W2Pb2S5Se3 (P3m1)

This crystal was built from W2Sn2S5Se3 (P3m1; itself made from SnS2 by substitution) by replacing Sn by Pb.

Method
r2SCAN+rVV10: meta-GGA DFT (VASP), gave the structure
HSE06: hybrid DFT (VASP), at the r2SCAN+rVV10 geometry
rev-vdW-DF2: plane-wave DFT (VASP), relaxed for itself

Computing times, on virtual CPUs of a shared Intel Xeon server
Method | k-points | One run
r2SCAN+rVV10 (VASP) | 11×11×2 | 5.8 min on 16 CPUs
rev-vdW-DF2 (VASP) | 11×11×2 | 3 min on 12 CPUs
HSE06 (VASP) | 10×10×2 | 58 min on 16 CPUs
One run is the wall time to compute the 12-atom cell from scratch, at fixed geometry with those k-points, plus any analysis of its bands, orbitals and charges, which differs between methods. HSE06 (VASP) takes its exact exchange from every second k-point along each axis.

A machine-learned potential finds that this structure, once disturbed, distorts and gains at least 82 meV per atom. The formation energy's elemental references include the S8 molecule. HSE06 tends to make a metal's bands too wide and its moments too large, so a GGA is often nearer to measurement. The density of states is a broadened average over interpolated bands, and can be 20% or more from the value at the Fermi level itself.

Structure
The crystal is trigonal (P3m1). Its primitive cell in extended XYZ format, in Å:
12
Lattice="3.5697 0 0 -1.7848 3.0914 0 0 0 24.293" pbc="T T T"
S 1.785 1.03 9.04
S 0 2.061 3.327
S 0 0 6.29
S 1.785 1.03 21.288
S 0 0 18.024
Se 0 0 24.167
Se 0 2.061 15.111
Se 0 0 12.006
Pb 1.785 1.03 1.699
Pb 0 2.061 19.658
W 0 2.061 7.662
W 1.785 1.03 13.561

Properties
Formation energy (eV/atom): r2SCAN+rVV10 gives −0.181, rev-vdW-DF2 gives −0.149
Volume per atom (Å³): r2SCAN+rVV10 gives 22.34, rev-vdW-DF2 gives 21.86
Density of states within 0.4 eV of E_F (states/eV per atom): r2SCAN+rVV10 gives 0.40, HSE06 gives 0.25, rev-vdW-DF2 gives 0.52

It has no band gap in r2SCAN+rVV10. It has none in HSE06 either.